Crystal record: K3GdP2O8 (P21/m)

The starting structure is Materials Project mp-978099.

VASP relaxed the atoms and the lattice in PBE+U, with PBE PAW potentials (O, P, K_sv, Gd), a 520 eV cutoff, Gaussian smearing of 0.05 eV, U = 6 eV on Gd f and 3×4×3 k-points along the computed cell's own vectors. The spins are collinear and spin–orbit coupling is left out, so no moment has an orbital part. An atom's moment is the part within a sphere round it, so the atoms' moments needn't add up to the cell's. In a test, a search of spin orders like the one below ended with antiparallel spins for three in four known antiferromagnets, and with parallel ones for seven in eight ferromagnets.

Computing times, on virtual CPUs of a shared Intel Xeon server
Method | k-points | Work | Runs | Total CPU time
PBE+U (VASP) | 3×4×3 | 1 cell of 28 atoms, relaxed | 3 | 3.6 h
A total includes any relaxation, mostly from another method's geometry, and further runs for band edges, spin states, other properties or references, whose cells and meshes can differ.

The PBE+U formation energy is against the pure elements, each relaxed by the same method. It includes the fitted corrections of Wang et al. (2021) that the Materials Project uses: −0.687 eV for each O. In a test on known compounds, such values lay typically 0.05 eV per atom from measured enthalpies, and over 0.18 in one case of ten. It doesn't show whether the crystal is stable against other compounds.

The crystal is monoclinic, P21/m (No. 11), with a = 7.547 Å, b = 5.727 Å, c = 9.541 Å, β = 91.1°. These and the sites are of the conventional cell, and the computed one has 28 atoms.

Element | Site | Position | Spin moment in PBE+U (μB)
O | 2e | 0.1748, 1/4, 0.0680 | 0.00
O | 2e | 0.5673, 3/4, 0.1026 | 0.00
O | 4f | 0.1510, 0.0278, 0.8373 | −0.01
O | 2e | 0.7150, 1/4, 0.4261 | 0.00
O | 4f | 0.2373, 0.5281, 0.3423 | −0.01
O | 2e | 0.0139, 1/4, 0.5404 | −0.01
P | 2e | 0.2297, 1/4, 0.9111 | 0.00
P | 2e | 0.1870, 3/4, 0.4281 | 0.00
K | 2e | 0.3590, 1/4, 0.5888 | 0.00
K | 2e | 0.5037, 1/4, 0.1913 | 0.00
K | 2e | 0.2043, 3/4, 0.0831 | 0.00
Gd | 2e | 0.0057, 1/4, 0.2883 | 6.84

Property | Method and value
Net spin moment of the 28-atom cell | PBE+U gives 14.00 μB
Formation energy | PBE+U gives −2.982 eV/atom
Volume | PBE+U gives 14.72 Å³ per atom

In PBE+U the state given has parallel spins, and a gap at the computed k-points. Its spins started with sizes of 7 μB on Gd. The crystal was first relaxed from a start with parallel spins, and one other pattern of signs was then tried at that geometry. The first state is the one given. The other had antiparallel spins that cancel, and lay within 1 meV per atom of Gd of it, above or below. So small a difference leaves the true order open. The relaxation kept the symmetry of the atoms and their starting spins. Any distortions of under 0.02 Å were then averaged out.

The measured saturation moment per atom is 0.4807 μB at 2 K (Wang et al., 2026; it includes the orbital moment), while PBE+U gives 0.50 μB.